Fe4Pt6CoNi (P4/mmm)

This crystal was modelled from Fe2Pt3Ni (P4/mmm) by making a 1 + 1 superlattice of Ni and Co (001) planes.

Our DFT code relaxed the cell in r2SCAN, with our DFT code's soft PAW datasets, plane waves to 500 eV, Gaussian smearing of 0.1 eV. That geometry also served for the hybrid HSE06 (our DFT code). A copy was also relaxed with PBEsol (our DFT code) and the machine-learned potential PET-OMat-S.

Computing times, on virtual CPUs of a shared AMD EPYC server
Method | k-points | One run
r2SCAN (our DFT code) | 13×13×2 | 3 min on 4 CPUs
r2SCAN (VASP) | 13×13×2 | not given
PBEsol (our DFT code) | 13×13×2 | 3.1 min on 1 CPU
v2-sregTM (VASP) | 13×13×2 | not given
r2SCAN+rVV10 (our DFT code) | 13×13×2 | 2.4 min on 2 CPUs
HSE06 (our DFT code) | 12×12×2 | 3.4 min on 16 CPUs
PET-OMat-S | n/a | under 1 s on 1 CPU
PBEsol+DMFT (w2dynamics) | 14×14×2 | not given
One run is the wall time to compute the 12-atom cell from scratch, at fixed geometry with those k-points, plus any analysis of its bands, orbitals and charges, which differs between methods. DMFT's k-points and times are for primitive cells, which can have fewer atoms, and one run covers its bands and all the iterations of its loop.

r2SCAN tends to overstate a metal's moments. HSE06 tends to make a metal's bands too wide and its moments too large, so a GGA is often nearer to measurement. The density of states is a broadened average over interpolated bands, and can be 20% or more from the value at the Fermi level itself. Bulk Fe4Pt6CoNi (1 + 1 superlattice) was computed with parallel spins. At its relaxed geometry under PBEsol, the lower of two antiparallel starts ends within 15 meV per magnetic atom, so the true order is left open.

The crystal is tetragonal (P4/mmm). Its primitive cell in POSCAR format:
Fe4Pt6CoNi
1.0
2.7147 0 0
0 2.7147 0
0 0 22.2736
Fe Co Ni Pt
4 1 1 6
Direct
0 0 0.1669
0 0 0.6647
0 0 0.3353
0 0 0.8331
0 0 0
0 0 0.5
0.5 0.5 0.2511
0.5 0.5 0.7489
0.5 0.5 0.0826
0.5 0.5 0.5812
0.5 0.5 0.4188
0.5 0.5 0.9174

Property | Method and value
Formation energy (eV/atom) | r2SCAN gives −0.272, PBEsol gives −0.162, PET-OMat-S gives −0.194
Spin moment per atom (μB) | r2SCAN gives 1.49, HSE06 gives 1.57, PBEsol gives 1.32
Volume per atom (Å³) | r2SCAN gives 13.68, PBEsol gives 13.24, PET-OMat-S gives 13.78
Bulk modulus (GPa) | PET-OMat-S gives 174
Density of states within 0.4 eV of E_F (states/eV per atom) | r2SCAN gives 0.74, HSE06 gives 0.42, PBEsol gives 1.02

It has no band gap in r2SCAN, and the states at the Fermi level are mainly Fe d, Pt d and Ni d. It has none in HSE06 either. Dynamical mean-field theory (PBEsol+DMFT in w2dynamics; U = 7.3 eV and J = 0.88 eV on Co d; U = 6.6 eV and J = 0.82 eV on Fe d; U = 8.5 eV and J = 0.93 eV on Ni d) describes the paramagnet at 600 K. Such results depend on U and J. The paramagnet is a bad metal, in which d electrons of Fe scatter too strongly to form quasiparticles, so it has no mass enhancement. It has unscreened d moments of up to 2.7 μB.

At 0 K, PET-OMat-S finds no imaginary vibration at the zone centre.